Relaxed structures: TaSe3

In TaSe3, one Ta atom in 8 (site 2 of 2) was replaced by Fe, Pd or Pt. All runs used one cell of 32 atoms, in which the atoms and the lattice relaxed.

TaSe3 (P21/m), relaxed in r2SCAN+rVV10:
{"group": "P2_1/m", "cell": {"a": 9.9, "b": 3.505, "c": 10.511, "beta": 106.61}, "sites": [["Se", "2e", 0.0786, 0.25, 0.1554], ["Se", "2e", 0.1191, 0.75, 0.601], ["Se", "2e", 0.2021, 0.25, 0.8681], ["Se", "2e", 0.2573, 0.25, 0.3866], ["Se", "2e", 0.4205, 0.25, 0.6369], ["Se", "2e", 0.4246, 0.75, 0.0847], ["Ta", "2e", 0.0477, 0.75, 0.3289], ["Ta", "2e", 0.375, 0.75, 0.8074]]}

TaSe3 (P21/m), relaxed in rVV10:
{"group": "P2_1/m", "cell": {"a": 9.998, "b": 3.547, "c": 10.672, "beta": 106.07}, "sites": [["Se", "2e", 0.0812, 0.25, 0.1536], ["Se", "2e", 0.1194, 0.75, 0.601], ["Se", "2e", 0.2015, 0.25, 0.8687], ["Se", "2e", 0.2593, 0.25, 0.3856], ["Se", "2e", 0.4223, 0.75, 0.0847], ["Se", "2e", 0.4239, 0.25, 0.637], ["Ta", "2e", 0.0489, 0.75, 0.328], ["Ta", "2e", 0.3762, 0.75, 0.8072]]}

Fe substituting for Ta (site 2 of 2) in TaSe3 (P21/m), 1 in 8, spin-polarized, relaxed in r2SCAN+rVV10:
32
Lattice="0 -6.9974 0 9.8604 0 0.121 -3.1426 3.4987 10.062" pbc="T T T"
Se 3.897 -4.373 0.891
Se 7.438 -4.373 1.346
Se 3.791 -0.875 1.259
Se 7.418 -0.875 1.436
Se 0.283 -6.128 1.571
Se 0.283 -2.619 1.571
Ta 5.547 -6.099 2.023
Ta 5.547 -2.648 2.023
Ta -0.573 -4.373 3.285
Ta -0.553 -0.875 3.316
Se 4.56 -4.373 3.72
Se 4.495 -0.875 3.715
Se 1.326 -2.623 3.962
Se 1.326 0.873 3.962
Se 7.416 -2.622 4.098
Se 7.416 0.872 4.098
Se -0.73 -4.373 5.993
Se -0.701 -0.875 6.039
Se 5.388 -4.373 6.277
Se 5.429 -0.875 6.272
Se 2.173 -2.61 6.439
Se 2.173 0.861 6.439
Ta 7.296 -2.631 6.857
Ta 7.296 0.882 6.857
Ta 1.159 -0.875 8.144
Fe 1.203 2.624 8.053
Se 6.413 2.624 8.593
Se -0.691 -2.672 8.72
Se 6.698 -0.875 8.676
Se -0.691 0.922 8.72
Se 2.726 -2.666 9.287
Se 2.726 0.916 9.287

Fe substituting for Ta (site 2 of 2) in TaSe3 (P21/m), 1 in 8, spin-polarized, relaxed in rVV10:
32
Lattice="0 -7.0681 0 9.9668 0 0.1567 -3.142 3.5341 10.22" pbc="T T T"
Se 3.912 -4.418 0.922
Se 3.854 -0.884 1.201
Se 7.514 -4.418 1.373
Se 7.515 -0.884 1.476
Se 0.334 -6.191 1.578
Se 0.334 -2.644 1.578
Ta 5.595 -6.169 2.078
Ta 5.595 -2.667 2.078
Ta -0.562 -4.418 3.321
Ta -0.542 -0.884 3.36
Se 4.578 -4.418 3.796
Se 4.531 -0.884 3.806
Se 1.365 -2.655 4.014
Se 1.365 0.888 4.014
Se 7.504 -2.65 4.187
Se 7.504 0.883 4.187
Se -0.722 -4.418 6.089
Se -0.689 -0.884 6.14
Se 5.435 -4.418 6.404
Se 5.47 -0.884 6.391
Se 2.235 -2.664 6.592
Se 2.235 0.897 6.592
Ta 7.375 -2.659 7.003
Ta 7.375 0.892 7.003
Ta 1.208 -0.884 8.29
Fe 1.282 2.651 8.257
Se 6.479 2.651 8.78
Se -0.667 -2.72 8.864
Se 6.798 -0.884 8.879
Se -0.667 0.953 8.864
Se 2.826 -2.692 9.454
Se 2.826 0.925 9.454

Pd substituting for Ta (site 2 of 2) in TaSe3 (P21/m), 1 in 8, relaxed in r2SCAN+rVV10:
32
Lattice="0 -6.9963 0 9.9122 0 0.1633 -3.114 3.4981 10.0633" pbc="T T T"
Se 3.942 -4.373 0.907
Se 3.877 -0.875 1.166
Se 7.506 -4.373 1.396
Se 7.503 -0.875 1.452
Se 0.286 -6.119 1.551
Se 0.286 -2.627 1.551
Ta 5.609 -6.094 2.031
Ta 5.609 -2.651 2.031
Ta -0.539 -4.373 3.274
Ta -0.513 -0.875 3.293
Se 4.622 -4.373 3.73
Se 4.594 -0.875 3.703
Se 1.37 -2.602 3.987
Se 1.37 0.853 3.987
Se 7.486 -2.622 4.113
Se 7.486 0.872 4.113
Se -0.69 -4.373 5.961
Se -0.698 -0.875 6.023
Se 5.449 -4.373 6.27
Se 2.182 -2.583 6.4
Se 5.48 -0.875 6.395
Se 2.182 0.834 6.4
Ta 7.385 -2.67 6.851
Ta 7.385 0.921 6.851
Ta 1.192 -0.875 8.126
Se 6.549 -0.875 8.598
Se 6.522 2.624 8.607
Se -0.717 -2.595 8.747
Se -0.717 0.846 8.747
Pd 1.093 2.624 8.757
Se 2.84 -2.63 9.304
Se 2.84 0.88 9.304

Pd substituting for Ta (site 2 of 2) in TaSe3 (P21/m), 1 in 8, relaxed in rVV10:
32
Lattice="0 -7.0845 0 10.0001 0 0.2117 -3.0953 3.5422 10.2345" pbc="T T T"
Se 3.955 -4.428 0.952
Se 3.899 -0.886 1.195
Se 7.585 -4.428 1.452
Se 7.585 -0.886 1.505
Se 0.337 -6.195 1.567
Se 0.337 -2.661 1.567
Ta 5.655 -6.172 2.099
Ta 5.655 -2.683 2.099
Ta -0.514 -4.428 3.326
Ta -0.489 -0.886 3.343
Se 4.643 -4.428 3.822
Se 4.63 -0.886 3.807
Se 1.422 -2.637 4.048
Se 1.422 0.866 4.048
Se 7.567 -2.655 4.222
Se 7.567 0.884 4.222
Se -0.668 -4.428 6.067
Se -0.677 -0.886 6.128
Se 5.491 -4.428 6.425
Se 2.258 -2.619 6.539
Se 5.53 -0.886 6.53
Se 2.258 0.848 6.539
Ta 7.46 -2.704 7.018
Ta 7.46 0.933 7.018
Ta 1.252 -0.886 8.281
Se 6.618 -0.886 8.804
Se 6.583 2.657 8.813
Se -0.7 -2.623 8.908
Se -0.7 0.852 8.908
Pd 1.167 2.657 8.904
Se 2.943 -2.648 9.49
Se 2.943 0.877 9.49

Pt substituting for Ta (site 2 of 2) in TaSe3 (P21/m), 1 in 8, relaxed in r2SCAN+rVV10 (doubtful: the result may have an error that comes from the set-up or the analysis):
32
Lattice="-0.0406 -6.9931 0.0687 9.8873 0.0647 0.1903 -3.0534 3.3623 10.0506" pbc="T T T"
Se 3.907 -4.371 1.009
Se 3.845 -0.897 1.171
Se 7.449 -4.42 1.471
Se 7.478 -0.883 1.482
Se 0.333 -6.216 1.643
Se 0.247 -2.716 1.566
Ta 5.539 -6.119 2.115
Ta 5.581 -2.653 2.112
Ta -0.564 -4.429 3.31
Ta -0.521 -0.93 3.306
Se 4.566 -4.356 3.806
Se 4.618 -0.848 3.801
Se 1.365 -2.609 3.969
Se 1.34 0.859 4.02
Se 7.47 0.895 4.127
Se 7.455 -2.604 4.17
Se -0.725 -4.422 5.981
Se -0.687 -0.931 6.028
Se 2.272 -2.401 6.33
Se 5.408 -4.345 6.352
Se 5.473 -0.851 6.396
Se 2.073 1.072 6.578
Ta 7.361 -2.655 6.905
Ta 7.37 0.922 6.867
Ta 1.226 -0.915 8.136
Se 6.54 2.65 8.613
Se -0.575 -2.792 8.717
Se 6.564 -0.87 8.656
Se -0.767 0.663 8.779
Pt 1.149 2.265 8.775
Se 2.757 -2.856 9.29
Se 2.957 0.64 9.389

Pt substituting for Ta (site 2 of 2) in TaSe3 (P21/m), 1 in 8, relaxed in rVV10 (doubtful: the result may have an error that comes from the set-up or the analysis):
32
Lattice="-0.0514 -7.0793 0.0784 9.9798 0.0802 0.2279 -3.0421 3.3869 10.2289" pbc="T T T"
Se 3.918 -4.417 1.027
Se 3.866 -0.9 1.206
Se 7.529 -4.473 1.526
Se 7.561 -0.892 1.535
Se 0.297 -2.771 1.6
Se 0.355 -6.311 1.667
Ta 5.577 -6.184 2.179
Ta 5.624 -2.683 2.17
Ta -0.552 -4.501 3.376
Ta -0.502 -0.955 3.365
Se 4.584 -4.401 3.891
Se 4.639 -0.852 3.88
Se 1.409 -2.662 4.055
Se 1.397 0.85 4.082
Se 7.549 0.911 4.231
Se 7.53 -2.631 4.278
Se -0.713 -4.49 6.106
Se -0.676 -0.95 6.144
Se 5.443 -4.388 6.505
Se 2.343 -2.449 6.493
Se 5.516 -0.852 6.539
Se 2.172 1.05 6.694
Ta 7.443 0.947 7.028
Ta 7.431 -2.678 7.071
Ta 1.274 -0.916 8.313
Se 6.597 2.703 8.812
Se -0.576 -2.814 8.896
Se 6.612 -0.864 8.855
Se -0.764 0.67 8.944
Pt 1.207 2.29 8.935
Se 2.843 -2.887 9.493
Se 3.056 0.639 9.578
